Relaxed structures: IrSb

In IrSb, one Ir atom in 24 was replaced by Cu, Ru or Pt. All runs used one cell of 48 atoms, in which the atoms and the lattice relaxed.

IrSb (P63/mmc), relaxed in HSE06:
{"group": "P6_3/mmc", "cell": {"a": 4.004, "c": 5.544}, "sites": [["Ir", "2a", 0, 0, 0], ["Sb", "2d", "1/3", "2/3", 0.75]]}

Cu substituting for Ir in IrSb (P63/mmc), 1 in 24, relaxed in r2SCAN:
{"group": "R-3", "cell": {"a": 13.989, "c": 16.619}, "sites": [["Cu", "3a", 0, 0, 0], ["Ir", "3b", 0, 0, 0.5], ["Ir", "6c", 0, 0, 0.1586], ["Ir", "6c", 0, 0, 0.3296], ["Ir", "9d", 0, 0.5, 0.5], ["Ir", "9e", 0, 0.5, 0], ["Ir", "18f", 0.0037, 0.5009, 0.6664], ["Ir", "18f", 0.0048, 0.5006, 0.166], ["Sb", "18f", 0.0001, 0.3342, 0.75], ["Sb", "18f", 0.0004, 0.1677, 0.2488], ["Sb", "18f", 0.0012, 0.1659, 0.5861], ["Sb", "18f", 0.0018, 0.8314, 0.0862]]}

Cu substituting for Ir in IrSb (P63/mmc), 1 in 24, relaxed in PBEsol:
{"group": "R-3", "cell": {"a": 13.941, "c": 16.524}, "sites": [["Cu", "3a", 0, 0, 0], ["Ir", "3b", 0, 0, 0.5], ["Ir", "6c", 0, 0, 0.1593], ["Ir", "6c", 0, 0, 0.3296], ["Ir", "9d", 0, 0.5, 0.5], ["Ir", "9e", 0, 0.5, 0], ["Ir", "18f", 0.0036, 0.5011, 0.6663], ["Ir", "18f", 0.0052, 0.5009, 0.166], ["Sb", "18f", 0.0001, 0.3343, 0.75], ["Sb", "18f", 0.0005, 0.1678, 0.2486], ["Sb", "18f", 0.0011, 0.1657, 0.5862], ["Sb", "18f", 0.0018, 0.8318, 0.0859]]}

Cu substituting for Ir in IrSb (P63/mmc), 1 in 24, relaxed in HSE06:
{"group": "R-3", "cell": {"a": 13.906, "c": 16.562}, "sites": [["Cu", "3a", 0, 0, 0], ["Ir", "3b", 0, 0, 0.5], ["Ir", "6c", 0, 0, 0.1591], ["Ir", "6c", 0, 0, 0.3299], ["Ir", "9d", 0, 0.5, 0.5], ["Ir", "9e", 0, 0.5, 0], ["Ir", "18f", 0.0047, 0.5014, 0.6664], ["Ir", "18f", 0.0056, 0.502, 0.1661], ["Sb", "18f", 0, 0.6661, 0.2499], ["Sb", "18f", 0.0003, 0.1679, 0.2489], ["Sb", "18f", 0.0017, 0.166, 0.5865], ["Sb", "18f", 0.0022, 0.8312, 0.0873]]}

Ru substituting for Ir in IrSb (P63/mmc), 1 in 24, relaxed in r2SCAN:
{"group": "R-3", "cell": {"a": 13.935, "c": 16.712}, "sites": [["Ir", "3b", 0, 0, 0.5], ["Ir", "6c", 0, 0, 0.1677], ["Ir", "6c", 0, 0, 0.3339], ["Ir", "9d", 0, 0.5, 0.5], ["Ir", "9e", 0, 0.5, 0], ["Ir", "18f", 0.0004, 0.501, 0.8333], ["Ir", "18f", 0.0005, 0.5003, 0.6666], ["Ru", "3a", 0, 0, 0], ["Sb", "18f", 0, 0.8331, 0.4168], ["Sb", "18f", 0.0001, 0.8333, 0.7497], ["Sb", "18f", 0.0001, 0.1653, 0.9167], ["Sb", "18f", 0.0002, 0.3331, 0.0833]]}

Ru substituting for Ir in IrSb (P63/mmc), 1 in 24, relaxed in PBEsol:
{"group": "R-3", "cell": {"a": 13.891, "c": 16.612}, "sites": [["Ir", "3b", 0, 0, 0.5], ["Ir", "6c", 0, 0, 0.1676], ["Ir", "6c", 0, 0, 0.3339], ["Ir", "9d", 0, 0.5, 0.5], ["Ir", "9e", 0, 0.5, 0], ["Ir", "18f", 0.0006, 0.5004, 0.6667], ["Ir", "18f", 0.0006, 0.5012, 0.8333], ["Ru", "3a", 0, 0, 0], ["Sb", "18f", 0.0001, 0.833, 0.4169], ["Sb", "18f", 0.0001, 0.8333, 0.7497], ["Sb", "18f", 0.0002, 0.333, 0.0834], ["Sb", "18f", 0.0002, 0.1652, 0.9168]]}

Ru substituting for Ir in IrSb (P63/mmc), 1 in 24, relaxed in HSE06:
{"group": "R-3", "cell": {"a": 13.851, "c": 16.648}, "sites": [["Ir", "3b", 0, 0, 0.5], ["Ir", "6c", 0, 0, 0.1678], ["Ir", "6c", 0, 0, 0.334], ["Ir", "9d", 0, 0.5, 0.5], ["Ir", "9e", 0, 0.5, 0], ["Ir", "18f", 0.0003, 0.5005, 0.6667], ["Ir", "18f", 0.0007, 0.501, 0.8333], ["Ru", "3a", 0, 0, 0], ["Sb", "18f", 0.0001, 0.833, 0.417], ["Sb", "18f", 0.0002, 0.3331, "1/12"], ["Sb", "18f", 0.0002, 0.8334, 0.7497], ["Sb", "18f", 0.0003, 0.1652, 0.9169]]}

Pt substituting for Ir in IrSb (P63/mmc), 1 in 24, relaxed in r2SCAN:
{"group": "R-3", "cell": {"a": 13.973, "c": 16.686}, "sites": [["Ir", "3b", 0, 0, 0.5], ["Ir", "6c", 0, 0, 0.1656], ["Ir", "6c", 0, 0, 0.3323], ["Ir", "9d", 0, 0.5, 0.5], ["Ir", "9e", 0, 0.5, 0], ["Ir", "18f", 0.0018, 0.5009, 0.6666], ["Ir", "18f", 0.0025, 0.5013, 0.1663], ["Pt", "3a", 0, 0, 0], ["Sb", "18f", 0, 0.1674, 0.2499], ["Sb", "18f", 0.0001, 0.6664, 0.2501], ["Sb", "18f", 0.0007, 0.1664, 0.5845], ["Sb", "18f", 0.0008, 0.8318, 0.0856]]}

Pt substituting for Ir in IrSb (P63/mmc), 1 in 24, relaxed in PBEsol:
{"group": "R-3", "cell": {"a": 13.928, "c": 16.592}, "sites": [["Ir", "3b", 0, 0, 0.5], ["Ir", "6c", 0, 0, 0.1658], ["Ir", "6c", 0, 0, 0.3322], ["Ir", "9d", 0, 0.5, 0.5], ["Ir", "9e", 0, 0.5, 0], ["Ir", "18f", 0.0019, 0.501, 0.6665], ["Ir", "18f", 0.0027, 0.5015, 0.1663], ["Pt", "3a", 0, 0, 0], ["Sb", "18f", 0, 0.1675, 0.2498], ["Sb", "18f", 0.0001, 0.6664, 0.2501], ["Sb", "18f", 0.0008, 0.1664, 0.5846], ["Sb", "18f", 0.0009, 0.832, 0.0856]]}

Pt substituting for Ir in IrSb (P63/mmc), 1 in 24, relaxed in HSE06:
{"group": "R-3", "cell": {"a": 13.895, "c": 16.618}, "sites": [["Ir", "3b", 0, 0, 0.5], ["Ir", "6c", 0, 0, 0.1655], ["Ir", "6c", 0, 0, 0.3323], ["Ir", "9d", 0, 0.5, 0.5], ["Ir", "9e", 0, 0.5, 0], ["Ir", "18f", 0.002, 0.5007, 0.6666], ["Ir", "18f", 0.0026, 0.5016, 0.1663], ["Pt", "3a", 0, 0, 0], ["Sb", "18f", 0.0001, 0.6665, 0.25], ["Sb", "18f", 0.0001, 0.1675, 0.2499], ["Sb", "18f", 0.0009, 0.1664, 0.5846], ["Sb", "18f", 0.001, 0.8318, 0.0859]]}
